Crystal record: In6AlBN2P6 (Imm2)

This crystal was modelled from In3GaNP3 (Amm2; itself made from InP by substitution) by replacing Ga by Al, then replacing 50% of the Al by B in an ordered pattern.

PBE: plane-wave DFT, gave the structure
PET-OMAD-S: machine-learned potential, relaxed for itself
r2SCAN: meta-GGA DFT, relaxed for itself

Computing times, on virtual CPUs of a shared Intel Xeon (Granite Rapids) server
Method | k-points | One run
PBE | 4×4×4 | 2.2 min on 1 CPU
r2SCAN | 4×4×4 | 1.7 min on 1 CPU
PET-OMAD-S | n/a | under 1 s on 1 CPU
One run is the wall time to compute the 16-atom cell from scratch, at fixed geometry with those k-points, plus any analysis of its bands, orbitals and charges, which differs between methods.

The formation energy's elemental references include orthorhombic P.

{"space_group": "Imm2 (No. 44)", "abc_angstrom": [7.725, 7.809, 11.064], "angles": [90, 90, 90], "sites": [["N", "4c", 0.2501, 0, 0.1252], ["P", "4c", 0.2256, 0, 0.6028], ["P", "4d", 0, 0.2148, 0.394], ["P", "4d", 0, 0.256, 0.8815], ["B", "2a", 0, 0, 0.4973], ["Al", "2b", 0.5, 0, 0.4976], ["In", "2a", 0, 0, 0.0218], ["In", "2b", 0.5, 0, 0.0195], ["In", "8e", 0.2484, 0.2303, 0.2392]]}

Al has 4 P at 2.30 to 2.42 Å; B has 4 P at 2.03 to 2.10 Å.

At 0 K, PBE finds no imaginary vibration at the zone centre.

Method | Formation energy (eV/atom) | Volume per atom (Å³) | Bulk modulus (GPa)
PBE | −0.097 | 20.86 | 79
PET-OMAD-S | −0.114 | 20.14 | 85
r2SCAN | −0.228 | 20.38 | n/a

It has no band gap in PBE. The hybrid r2SCANh in a DFT program has no result, as its electronic state failed the program's own checks.